Crystal record: Sn2Ga2S5 (P-3m1)

Sn2Ga2S5 was derived from Ge2Ga2Te5 (P-3m1; itself made from Ge2Sb2Te5 by substitution) by replacing Te by S, then replacing Ge by Sn.

How was it computed?
Structure relaxed by rev-vdW-DF2 in the program VASP.

Computing times, on virtual CPUs of a shared server
Method | k-points | One run
rev-vdW-DF2 (VASP) | 11×11×2 | not given
r2SCAN (GPAW) | 11×11×2 | 3.2 min on 6 CPUs
One run is the wall time to compute the 9-atom cell from scratch, at fixed geometry with those k-points, plus any analysis of its bands, orbitals and charges, which differs between methods.

A machine-learned potential finds that this structure, once disturbed, distorts and gains at least 64 meV per atom. The density of states is a broadened average over interpolated bands, and can be 20% or more from the value at the Fermi level itself. The formation energy's elemental references include the S8 molecule.

What does the calculation predict?
Method | Formation energy (eV/atom) | Volume per atom (Å³) | Density of states at E_F (states/eV per atom)
rev-vdW-DF2 | −0.552 | 21.12 | 0.18

It has no band gap in rev-vdW-DF2, and the states at the Fermi level are mainly S p and Sn p.

What is known of its stability?
At 0 K, local-orbital LDA in the program CP2K finds it unstable against strain.

Where are the atoms?
The crystal is trigonal (P-3m1). Its primitive cell in extended XYZ format, in Å:
9
Lattice="3.7312 0 0 -1.8656 3.2313 0 0 0 15.7661" pbc="T T T"
Ga 0 0 10.434
Ga 0 0 5.332
Sn 0 2.154 13.912
Sn 1.866 1.077 1.854
S 0 0 0
S 1.866 1.077 12.118
S 0 2.154 3.648
S 0 2.154 9.354
S 1.866 1.077 6.412